Relaxed structures: MnRh2O4

In MnRh2O4, every Mn atom was replaced by Ni, Zn or Cd. Each began in the structure of MnRh2O4, and the atoms and the lattice relaxed within its symmetry.

NiRh2O4 (Fd-3m), spin-polarized, not the ground state, relaxed in PBEsol (Quantum ESPRESSO):
{"group": "Fd-3m", "origin": 2, "cell": {"a": 8.436}, "sites": [["Ni", "8b", 0.125, 0.125, 0.625], ["O", "32e", 0.0086, 0.0086, 0.2414], ["Rh", "16c", 0, 0, 0]]}

ZnRh2O4 (Fd-3m), held on the lattice of MnRh2O4, relaxed in r2SCAN (VASP):
{"group": "Fd-3m", "origin": 2, "cell": {"a": 8.619}, "sites": [["O", "32e", 0.0106, 0.0106, 0.2394], ["Rh", "16c", 0, 0, 0], ["Zn", "8b", 0.125, 0.125, 0.625]]}

ZnRh2O4 (Fd-3m), held on the lattice of MnRh2O4, relaxed in PBEsol (Quantum ESPRESSO):
{"group": "Fd-3m", "origin": 2, "cell": {"a": 8.547}, "sites": [["O", "32e", 0.0109, 0.0109, 0.2391], ["Rh", "16c", 0, 0, 0], ["Zn", "8b", 0.125, 0.125, 0.625]]}
